Computed properties of Ba2PbZr3O9 (C2)

Ba2PbZr3O9 was built from PbZrO3 (Amm2) by replacing 66.7% of the Pb by Ba in an ordered pattern.

VASP relaxed the cell in HSE06, with PBE PAW potentials (O, Zr_sv, Ba_sv_GW, Pb_d), a 520 eV cutoff, Gaussian smearing of 0.02 eV, 25% exact exchange screened at 0.2 1/Å, and energies, forces and stresses corrected to twice the k-points along each axis by r2SCAN's change. A copy was also relaxed with r2SCAN (VASP) and the machine-learned potential SevenNet-l3i5.

Computing times, on virtual CPUs of a shared Intel Xeon server
Method | k-points | One run
HSE06 (VASP) | 3×3×2 | 16 min on 16 CPUs
r2SCAN (VASP) | 5×5×3 | 4.4 min on 6 CPUs
LAK (VASP) | 5×5×3 | 13 min on 2 CPUs
TASK (VASP) | 5×5×3 | 5.7 min on 2 CPUs
r2SCANh (VASP) | 3×3×2 | 7.5 min on 16 CPUs
HSE06+BSE (VASP) | 5×5×3 | 39 min on 16 CPUs
SevenNet-l3i5 | n/a | 1 s on 1 CPU
One run is the wall time to compute the 15-atom cell from scratch, at fixed geometry with those k-points, plus any analysis of its bands, orbitals and charges, which differs between methods. Semilocal runs correct the energies, forces and stresses of HSE06 (VASP) for a coarse k-mesh, and a single run's time leaves them out. The time of a method with +BSE in its name includes its semilocal bands and screening, but not the run whose gap it borrows.

Spin-orbit coupling is left out of the properties listed below, though the crystal holds Pb. The HSE06 k-mesh is coarse, which can put its gap about 0.05 eV off.

The crystal is monoclinic, C2 (No. 5), with a = 10.239 Å, b = 5.951 Å, c = 7.242 Å, β = 90.1°. Its sites are O 4c (0.1718, 0.580, 0.158), 2b (0, 0.064, 1/2), 4c (0.4224, 0.334, 0.173), 4c (0.2617, 0.323, 0.498), 4c (0.0830, 0.331, 0.837); Zr 2a (0, 0.590, 0), 4c (0.1686, 0.099, 0.669); Ba 4c (0.1667, 0.100, 0.168); Pb 2b (0, 0.666, 1/2).

Property | HSE06 | r2SCAN | SevenNet-l3i5
Band gap (eV) | 4.77 | 3.90 | n/a
Formation energy (eV/atom) | −3.177 | −3.351 | −2.959
Volume per atom (Å³) | 14.71 | 14.83 | 15.39
Harmonic-mean electron mass (m_e) | n/a | 0.665 | n/a

In HSE06 the gap is indirect; the valence edge is mainly O p; the conduction edge is mainly Zr d. Excitons were added by the Bethe-Salpeter equation (HSE06+BSE, in VASP), on PBEsol bands moved rigidly to the gap of HSE06. The equation's k-mesh and limited bands can put its refractive index 5% off, or 10% near the absorption edge. HSE06's gap is often 1 to 3 eV too narrow in a wide-gap crystal, and about 1 eV in a thin film, which puts the excitons too low by as much, and an index up to 15% too high. In HSE06+BSE, the mean refractive index at 589 nm is 2.34.

At 0 K, SevenNet-l3i5 finds it unstable, with imaginary vibration at the zone centre (down to 41i cm⁻¹). Its HSE06 energy of mixing from PbZrO3 and BaZrO3 in the Amm2 structure is +4 meV/atom.